Relaxed structures: Hf2Co2Pt2ZnAl

One point defect at a time was put into Hf2Co2Pt2ZnAl: Co vacancy; Hf-on-Pt antisite. The perfect cell has 32 atoms. Its lattice was held, and the atoms relaxed.

Hf2Co2Pt2ZnAl (P-4m2), spin-polarized, relaxed in r2SCAN (doubtful):
{"group": "P-4m2", "cell": {"a": 4.419, "c": 6.235}, "sites": [["Al", "1d", 0, 0, 0.5], ["Co", "2g", 0, 0.5, 0.2503], ["Hf", "1a", 0, 0, 0], ["Hf", "1c", 0.5, 0.5, 0.5], ["Pt", "2g", 0, 0.5, 0.7447], ["Zn", "1b", 0.5, 0.5, 0]]}

A neutral Co vacancy in Hf2Co2Pt2ZnAl (P-4m2), 32-atom cell, spin-polarized, relaxed in PBEsol:
{"group": "Imm2", "cell": {"a": 8.762, "b": 8.762, "c": 12.356}, "sites": [["Al", "4d", 0, 0.2472, 0.7484], ["Al", "4d", 0, 0.2493, 0.2499], ["Co", "2a", 0, 0, 0.3737], ["Co", "2a", 0, 0, 0.8753], ["Co", "2b", 0, 0.5, 0.3743], ["Co", "8e", 0.2487, 0.2496, 0.1256], ["Hf", "4c", 0.2452, 0.5, 0.7528], ["Hf", "4c", 0.2489, 0.5, 0.2503], ["Hf", "4d", 0, 0.251, 0.4993], ["Hf", "4d", 0, 0.2552, 0.9978], ["Pt", "2a", 0, 0, 0.1276], ["Pt", "2a", 0, 0, 0.6277], ["Pt", "2b", 0, 0.5, 0.1284], ["Pt", "2b", 0, 0.5, 0.6262], ["Pt", "8e", 0.2495, 0.2517, 0.3728], ["Zn", "4c", 0.248, 0, 0.5008], ["Zn", "4c", 0.2495, 0, 0.0005]]}

A neutral Co vacancy in Hf2Co2Pt2ZnAl (P-4m2), 32-atom cell, spin-polarized, relaxed in r2SCAN:
{"group": "Imm2", "cell": {"a": 8.839, "b": 8.839, "c": 12.47}, "sites": [["Al", "4d", 0, 0.2508, 0.2497], ["Al", "4d", 0, 0.2528, 0.7483], ["Co", "2a", 0, 0, 0.3747], ["Co", "2b", 0, 0.5, 0.3746], ["Co", "2b", 0, 0.5, 0.8762], ["Co", "8e", 0.2488, 0.2505, 0.1249], ["Hf", "4c", 0.2438, 0, 0.7536], ["Hf", "4c", 0.2486, 0, 0.2506], ["Hf", "4d", 0, 0.2428, 0.9969], ["Hf", "4d", 0, 0.2485, 0.4991], ["Pt", "2a", 0, 0, 0.1288], ["Pt", "2a", 0, 0, 0.6269], ["Pt", "2b", 0, 0.5, 0.1282], ["Pt", "2b", 0, 0.5, 0.6285], ["Pt", "8e", 0.2494, 0.2486, 0.3723], ["Zn", "4c", 0.2475, 0.5, 0.501], ["Zn", "4c", 0.2494, 0.5, 0.0005]]}

A neutral Hf-on-Pt antisite in Hf2Co2Pt2ZnAl (P-4m2), 32-atom cell, spin-polarized, relaxed in PBEsol:
32
Lattice="4.3808 4.3808 -6.1781 4.3808 -4.3808 6.1781 -4.3808 -4.3808 -6.1781" pbc="T T T"
Pt 0 -2.19 -7.981
Co 2.135 -0.007 -7.728
Zn 2.225 -2.19 -6.214
Hf 0 -4.083 -6.12
Hf 0 -0.298 -6.12
Zn 2.32 2.19 -6.134
Co 4.381 2.19 -4.677
Pt -2.19 -4.358 -4.626
Pt 2.19 -4.358 -4.626
Co 4.381 -2.19 -4.587
Pt 2.19 -0.023 -4.626
Co 0 -2.19 -4.362
Al 0 -4.391 -3.068
Al 4.381 -4.363 -3.117
Hf 2.203 -2.19 -3.08
Hf 6.559 -2.19 -3.08
Al 4.381 -0.018 -3.117
Pt 0 -6.571 -1.592
Pt 0 -2.19 -1.569
Co 2.246 -4.387 -1.55
Co 2.246 0.007 -1.55
Co 6.516 0.007 -1.55
Hf 4.381 -2.19 -1.27
Zn 2.156 -6.571 -0.036
Hf 0 -4.384 -0.008
Zn 2.061 -2.19 0.045
Co 4.381 -2.19 1.344
Pt 2.19 -4.404 1.552
Hf 2.227 -2.19 3.014
Hf 6.535 -2.19 3.014
Al 4.381 -4.37 3.11
Hf 4.381 -4.378 6.17

A neutral Hf-on-Pt antisite in Hf2Co2Pt2ZnAl (P-4m2), 32-atom cell, spin-polarized, relaxed in r2SCAN (doubtful):
32
Lattice="4.4193 4.4193 -6.235 4.4193 -4.4193 6.235 -4.4193 -4.4193 -6.235" pbc="T T T"
Pt 0 -2.21 -7.909
Co 2.149 0.047 -7.808
Zn 2.239 -2.21 -6.262
Hf 0 -4.246 -6.19
Hf 0 -0.173 -6.19
Zn 2.336 2.21 -6.189
Pt -2.212 -4.42 -4.653
Pt 2.212 -4.42 -4.653
Co 4.419 -2.21 -4.651
Pt 2.212 0.001 -4.653
Co 0 -2.21 -4.598
Co 4.419 2.21 -4.65
Hf -2.21 -2.21 -3.158
Hf 2.21 -2.21 -3.158
Al 0 -4.436 -3.104
Al 4.419 -4.405 -3.128
Al 4.419 -0.014 -3.128
Pt 0 -6.629 -1.594
Co 2.27 -4.372 -1.573
Pt 0 -2.21 -1.634
Co 2.27 -0.047 -1.573
Co 6.568 -0.047 -1.573
Hf 4.419 -2.21 -1.339
Zn 2.18 -6.629 -0.027
Hf 0 -4.416 -0.016
Zn 2.084 -2.21 0.046
Hf 0 -0.003 -0.016
Co 4.419 -2.21 1.409
Pt 2.207 -4.419 1.582
Al 4.419 -4.403 3.131
Hf 2.237 -2.21 3.102
Hf 6.602 -2.21 3.102
